Computed properties of WMnFeGa (P-43m)

WMnFeGa was built from WMnFeAl (F-43m) by replacing Al by Ga, then rearranging the Ga and W atoms into a pattern of space group P-43m.

r2SCAN: meta-GGA DFT (VASP), gave the structure
HSE06: hybrid DFT (VASP), at the r2SCAN geometry
PBEsol: plane-wave DFT (Quantum ESPRESSO), relaxed for itself
MACE-MPA-0: machine-learned potential, relaxed for itself

Computing times, on virtual CPUs of a shared Intel Xeon server
Method | k-points | One run
r2SCAN (VASP) | 6×6×6 | not given
r2SCAN (GPAW) | 6×6×6 | 8.8 min on 8 CPUs
PBEsol (Quantum ESPRESSO) | 6×6×6 | not given
TPSS (VASP) | 6×6×6 | not given
HSE06 (VASP) | 3×3×3 | not given
MACE-MPA-0 | n/a | under 1 s on 1 CPU
One run is the wall time to compute the 16-atom cell from scratch, at fixed geometry with those k-points, plus any analysis of its bands, orbitals and charges, which differs between methods.

The properties listed below are for a state with no moment on Fe or Mn. Spin-orbit coupling is left out of the properties listed below, though the crystal holds W. The formation energy's elemental references include antiferromagnetic fcc Mn.

The crystal is cubic (P-43m). Its primitive cell in POSCAR format:
WMnFeGa
1.0
0 0 5.8552
0 -5.8552 0
5.8552 0 0
Ga W Mn Fe
4 4 4 4
Direct
0.5 0.5 0.5
0.5 0 0
0 0.5 0
0.5 0.5 0
0 0 0.5
0 0 0
0 0.5 0.5
0.5 0 0.5
0.7558 0.2442 0.7442
0.7558 0.7558 0.2558
0.2442 0.2442 0.2558
0.2442 0.7558 0.7442
0.2488 0.7512 0.2512
0.2488 0.2488 0.7488
0.7512 0.7512 0.7488
0.7512 0.2488 0.2512

At 0 K, MACE-MPA-0 finds no imaginary vibration at the zone centre. In r2SCAN another ordering, of space group F-43m, lies 48 meV/atom lower.

Band gap (eV): r2SCAN gives 0.00, HSE06 gives 0.35, PBEsol gives 0.00
Formation energy (eV/atom): r2SCAN gives 0.120, PBEsol gives −0.117, MACE-MPA-0 gives −0.075
Volume per atom (Å³): r2SCAN gives 12.55, PBEsol gives 12.35, MACE-MPA-0 gives 13.04
Bulk modulus (GPa): MACE-MPA-0 gives 171

It has no band gap in r2SCAN.